Crystal record: MgGa2S3Te (P1)

This crystal was derived from MgGa2Se3Te (P1) by replacing Se by S.

How was it computed?
Structure relaxed by r2SCAN in our DFT code. Also run on that structure: the hybrid HSE06 (VASP) and the hybrid DD-r2SCANH+SOC (our DFT code). Relaxed separately: PBEsol (our DFT code).

Computing times, on virtual CPUs of a shared AMD EPYC server
Method | k-points | One run
r2SCAN (our DFT code) | 5×5×5 | 1.7 min on 1 CPU
PBEsol (our DFT code) | 5×5×5 | 75 s on 1 CPU
rMS-RPBEl (VASP) | 5×5×5 | not given
HSE06 (VASP) | 3×3×3 | not given
DD-r2SCANH+SOC (our DFT code) | 3×3×3 | 5.7 min on 2 CPUs
One run is the wall time to compute the 7-atom cell from scratch, at fixed geometry with those k-points, plus any analysis of its bands, orbitals and charges, which differs between methods. One run of DD-r2SCANH+SOC (our DFT code) leaves out the run for its permittivity.

The formation energy's elemental references include the S8 molecule. DD-r2SCANH is a dielectric-dependent global hybrid on r2SCAN, whose share of exact exchange is 1/ε∞. By the cell's electronic permittivity in r2SCAN, 1/ε∞ is 18.1%.

What does the calculation predict?
Property | Method and value
Band gap (eV) | r2SCAN gives 2.68, HSE06 gives 3.12, PBEsol gives 2.12, DD-r2SCANH+SOC gives 3.64
Formation energy (eV/atom) | r2SCAN gives −0.950, PBEsol gives −0.786
Volume per atom (Å³) | r2SCAN gives 24.81, PBEsol gives 24.20
Mean static permittivity | r2SCAN gives 8.6, PBEsol gives 9.6
Bulk modulus (GPa) | PBEsol gives 38
Harmonic-mean electron mass (m_e) | r2SCAN gives 0.272, PBEsol gives 0.231

In r2SCAN the gap is direct; the valence edge is mainly Te p and S p.

What is known of its stability?
At 0 K, r2SCAN finds no imaginary vibration at the zone centre.

Where are the atoms?
The crystal is triclinic (P1). Its primitive cell in fractional coordinates:
a, b, c = 5.618, 5.838, 6.497 Å; α, β, γ = 113.65°, 113.85°, 91.88°
Mg 0.0124 0.0028 0.0151
Ga 0.214 0.736 0.4797
Ga 0.4718 0.5143 0.9918
S 0.1189 0.6274 0.7444
S 0.3579 0.4104 0.2506
S 0.8493 0.8478 0.247
Te 0.5976 0.1401 0.6996

Mg has 3 S at 2.47 to 2.48 and 1 Te at 2.80 Å; Ga has 3 S at 2.29 to 2.31 and 1 Te at 2.59 to 2.60 Å.